Relaxed structures: CsRbMg2Cl6

Biaxial strain was applied to CsRbMg2Cl6 in the (0001) plane. Positive strain is tensile. The atoms and the rest of the lattice relaxed, so that the only stress is the imposed one.

CsRbMg2Cl6 (P-6m2), -1% biaxial strain in the (0001) plane, relaxed in PBE (VASP):
{"group": "P-6m2", "cell": {"a": 7.263, "c": 6.251}, "sites": [["Cl", "3j", 0.3534, 0.1767, 0], ["Cl", "3k", 0.5104, 0.0207, 0.5], ["Cs", "1c", "1/3", "2/3", 0], ["Mg", "2i", "2/3", "1/3", 0.2499], ["Rb", "1b", 0, 0, 0.5]]}

CsRbMg2Cl6 (P-6m2), -2% biaxial strain in the (0001) plane, relaxed in PBE (VASP):
{"group": "P-6m2", "cell": {"a": 7.19, "c": 6.262}, "sites": [["Cl", "3j", 0.351, 0.1755, 0], ["Cl", "3k", 0.5092, 0.0183, 0.5], ["Cs", "1c", "1/3", "2/3", 0], ["Mg", "2i", "2/3", "1/3", 0.2499], ["Rb", "1b", 0, 0, 0.5]]}

CsRbMg2Cl6 (P-6m2), -3% biaxial strain in the (0001) plane, relaxed in PBE (VASP):
{"group": "P-6m2", "cell": {"a": 7.116, "c": 6.274}, "sites": [["Cl", "3j", 0.3486, 0.1743, 0], ["Cl", "3k", 0.508, 0.016, 0.5], ["Cs", "1c", "1/3", "2/3", 0], ["Mg", "2i", "2/3", "1/3", 0.2499], ["Rb", "1b", 0, 0, 0.5]]}

CsRbMg2Cl6 (P-6m2), -3% biaxial strain in the (0001) plane, other dimensions held, relaxed in PBE (VASP):
{"group": "P-6m2", "cell": {"a": 7.116, "c": 6.241}, "sites": [["Cl", "3j", 0.3482, 0.1741, 0], ["Cl", "3k", 0.5078, 0.0156, 0.5], ["Cs", "1c", "1/3", "2/3", 0], ["Mg", "2i", "2/3", "1/3", 0.2499], ["Rb", "1b", 0, 0, 0.5]]}
